Crystal record: Ti5S4Se6 (C2/m)

This crystal was modelled from Hf5S4Se6 (C2/m; itself made from HfSe2 by substitution) by replacing Hf by Ti.

How was it computed?
Structure relaxed by r2SCAN+D3(BJ) in the program VASP. Relaxed separately: rev-vdW-DF2 (VASP).

Computing times, on virtual CPUs of a shared Intel Xeon server
Method | k-points | One run
r2SCAN+D3(BJ) (VASP) | 8×8×2 | 4.5 min on 12 CPUs
rev-vdW-DF2 (VASP) | 8×8×2 | 2.9 min on 12 CPUs
One run is the wall time to compute the 15-atom cell from scratch, at fixed geometry with those k-points, plus any analysis of its bands, orbitals and charges, which differs between methods.

The formation energy's elemental references include the S8 molecule. The density of states is a broadened average over interpolated bands, and can be 20% or more from the value at the Fermi level itself.

Where are the atoms?
The crystal is monoclinic (C2/m). Its primitive cell in fractional coordinates:
a, b, c = 3.479, 6.886, 13.426 Å; α, β, γ = 90.9°, 90°, 104.63°
S 0.4404 0.8807 0.8873
S 0.3601 0.7203 0.5133
S 0.6399 0.2797 0.4867
S 0.5596 0.1193 0.1127
Se 0.8297 0.6594 0.0817
Se 0.1703 0.3406 0.9183
Se 0.7693 0.5387 0.7189
Se 0.0293 0.0586 0.6788
Se 0.9707 0.9414 0.3212
Se 0.2307 0.4613 0.2811
Ti 0 0 0
Ti 0.5962 0.1925 0.8003
Ti 0.2012 0.4024 0.5961
Ti 0.7988 0.5976 0.4039
Ti 0.4038 0.8075 0.1997

What does the calculation predict?
Method | Formation energy (eV/atom) | Volume per atom (Å³) | Density of states within 0.4 eV of E_F (states/eV per atom)
r2SCAN+D3(BJ) | −1.414 | 20.75 | 0.25
rev-vdW-DF2 | −1.281 | 20.43 | 0.33

It has no band gap in r2SCAN+D3(BJ), and the states at the Fermi level are mainly Ti d.

What has been measured?
A sample of this composition has been made, with a cell that fits P-3m1 (Singh et al., 2024).